Tetragonal ScGaAl2Sb4 from first principles

This crystal was modelled from ScInAl2N4 (P4/mmm; itself made from ScN by substitution) by replacing In by Ga, then replacing N by Sb.

How was it computed?
r2SCAN: meta-GGA DFT (VASP), gave the structure
SevenNet-0: machine-learned potential, relaxed for itself

Computing times, on virtual CPUs of a shared Intel Xeon (Granite Rapids) server
Method | k-points | One run
r2SCAN (VASP) | 10×10×4 | not given
r2SCAN (our DFT code) | 10×10×4 | 1.8 min on 2 CPUs
rSCAN (GPAW) | 10×10×4 | not given
HSE06 (our DFT code) | 6×6×2 | 2.8 min on 2 CPUs
SevenNet-0 | n/a | under 1 s on 1 CPU
One run is the wall time to compute the 8-atom cell from scratch, at fixed geometry with those k-points, plus any analysis of its bands, orbitals and charges, which differs between methods.

A machine-learned potential finds that this structure, once disturbed, distorts and gains at least 52 meV per atom. The density of states is a broadened average over interpolated bands, and can be 20% or more from the value at the Fermi level itself.

Where are the atoms?
The crystal is tetragonal (P4/mmm). Its primitive cell in POSCAR format:
ScGaAl2Sb4
1.0
4.0708 0 0
0 4.0708 0
0 0 11.7429
Sb Al Sc Ga
4 2 1 1
Direct
0 0 0.5
0.5 0.5 0.746
0 0 0
0.5 0.5 0.254
0 0 0.2568
0 0 0.7432
0.5 0.5 0
0.5 0.5 0.5

What does the calculation predict?
Property | Method and value
Formation energy (eV/atom) | r2SCAN gives −0.182, SevenNet-0 gives −0.236
Volume per atom (Å³) | r2SCAN gives 24.32, SevenNet-0 gives 24.56
Bulk modulus (GPa) | SevenNet-0 gives 55
Density of states at E_F (states/eV per atom) | r2SCAN gives 0.46
Shear modulus (GPa) | SevenNet-0 gives 17
Highest phonon at Γ (cm⁻¹) | SevenNet-0 gives 181

It has no band gap in r2SCAN.

What is known of its stability?
At 0 K, r2SCAN in our DFT code finds no imaginary vibration at the zone centre, though SevenNet-0 finds it unstable, with imaginary vibration in a supercell of 32 atoms (down to 36i cm⁻¹).